Relaxed structures: FeNiB2

In FeNiB2, every Ni atom was replaced by Mn, Co, Pd or Pt. Each began in the structure of FeNiB2, and the atoms and the lattice relaxed within its symmetry.

FePtB2 (Amm2), held on the lattice of FeNiB2, spin-polarized, relaxed in PBE (VASP):
{"group": "Amm2", "cell": {"a": 2.995, "b": 2.913, "c": 7.349}, "sites": [["B", "2a", 0, 0, 0.4264], ["B", "2b", 0.5, 0, 0.5624], ["Fe", "2b", 0.5, 0, 0.8621], ["Pt", "2a", 0, 0, 0.1491]]}
